Relaxed structures: LiTaO3

The amount of N in LiTaO3 was varied, by putting it in place of one O atom in cells of 20 and 10 atoms. In each cell the atoms and the lattice relaxed.

N substituting for O in LiTaO3 (R3c), 8.33% N, spin-polarized, relaxed in r2SCAN (VASP):
20
Lattice="2.5788 -4.4791 -0.005 -2.5653 -4.4713 -0.0182 2.5463 1.4639 -9.2448" pbc="T T T"
O 1.878 -5.984 -8.328
O 4.093 -4.373 -8.342
O 1.61 -3.223 -8.298
Li 2.505 -1.51 -7.699
Ta 2.563 -4.557 -6.989
O 0.901 -4.746 -6.018
N 3.224 -2.972 -5.948
O 0.967 -1.319 -5.949
Li 0.07 -3.026 -5.333
Ta 0.038 -5.955 -4.625
O -0.648 -4.368 -3.702
O 1.578 -2.813 -3.67
O 1.644 -6.121 -3.609
Li 2.593 -4.452 -3.008
Ta 0.002 -2.987 -2.335
O 0.934 -7.684 -1.37
O 1.005 -4.307 -1.371
O 0.648 -1.451 -1.354
Li 0.006 -5.972 -0.743
Ta 0.001 -0.018 -0.025

N substituting for O in LiTaO3 (R3c), 8.33% N, spin-polarized, relaxed in PBEsol (VASP):
20
Lattice="2.581 -4.4753 -0.0095 -2.574 -4.4713 -0.017 2.5629 1.4617 -9.2291" pbc="T T T"
O 1.902 -5.982 -8.317
O 4.114 -4.365 -8.318
O 1.623 -3.23 -8.282
Li 2.544 -1.509 -7.705
Ta 2.573 -4.543 -6.99
O 0.909 -4.758 -6.011
N 3.189 -2.969 -5.934
O 0.98 -1.299 -5.918
Li 0.058 -3.015 -5.318
Ta 0.037 -5.962 -4.628
O -0.639 -4.361 -3.699
O 1.648 -6.127 -3.606
O 1.58 -2.8 -3.644
Li 2.599 -4.461 -3.027
Ta -0.002 -2.992 -2.338
O 0.936 -7.689 -1.367
O 1.008 -4.304 -1.361
O 0.639 -1.454 -1.346
Li 0.006 -5.98 -0.755
Ta 0.001 -0.02 -0.033

N substituting for O in LiTaO3 (R3c), 16.7% N, spin-polarized, relaxed in r2SCAN (VASP):
10
Lattice="2.5856 -4.5089 -0.0183 -2.5633 -4.4961 -0.0313 -0.019 2.9761 -4.632" pbc="T T T"
Ta -2.546 -1.512 -4.654
O -0.681 -4.437 -3.759
O 1.548 -2.866 -3.728
O -0.959 -1.667 -3.607
Li -0.033 0.028 -3.077
Ta 0.002 -3.07 -2.384
O 0.989 -4.313 -1.354
O -1.659 -3.283 -1.405
N 0.661 -1.484 -1.32
Li 0.11 -6.048 -0.772
